Tetragonal TiAgPt2 from first principles

TiAgPt2 was derived from TiAgAl2 (P4/mmm; itself made from TiAl3 by substitution) by replacing Al by Pt.

Method
Structure relaxed by PBEsol in the program VASP. Relaxed separately: the machine-learned potential PET-OMat-S and LAK (VASP).

Computing times, on virtual CPUs of a shared server
Method | k-points | One run
PBEsol (VASP) | 10×10×10 | 1.9 min on 1 CPU
LAK (VASP) | 10×10×10 | 4.5 min on 2 CPUs
PET-OMat-S | n/a | 2.9 s on 1 CPU
One run is the wall time to compute the 4-atom cell from scratch, at fixed geometry with those k-points, plus any analysis of its bands, orbitals and charges, which differs between methods.

The plasma energy is the unscreened one, from the bands' slopes on the Fermi surface, which was sampled on a fine grid of its own, and not on the k-mesh. It is not the plasmon's energy, which is shifted by transitions between bands. Among metals that have been measured, Drude fits to optical data mostly come within 10% of such values for simple and noble metals. They are up to about 40% lower for transition metals and their compounds, and lower still for strongly correlated ones. The mean over directions is a root mean square. Spin-orbit coupling can matter with Pt: in tests on metals with 5d elements, it lowered the plasma energy by 5% typically and 17% at most. Bulk TiAgPt2 was computed with parallel spins. At its relaxed geometry under PBEsol, the lower of two antiparallel starts ends within 15 meV per magnetic atom, so the true order is left open.

Structure
{"space_group": "P4/mmm (No. 123)", "abc_angstrom": [4.001, 4.001, 3.814], "angles": [90, 90, 90], "sites": [["Pt", "2e", 0, 0.5, 0.5], ["Ti", "1a", 0, 0, 0], ["Ag", "1c", 0.5, 0.5, 0]]}

Properties
Method | Formation energy (eV/atom) | Spin moment per atom (μB) | Volume per atom (Å³) | Drude plasma energy (mean over directions), in eV
PBEsol | −0.488 | 0.17 | 15.26 | 3.65
PET-OMat-S | −0.465 | n/a | 15.93 | n/a
LAK | −0.467 | 0.25 | 16.44 | n/a

It has no band gap in PBEsol, and the states at the Fermi level are mainly Ti d and Pt d.

Stability
At 0 K, PET-OMat-S finds a vibration that is very soft or unstable.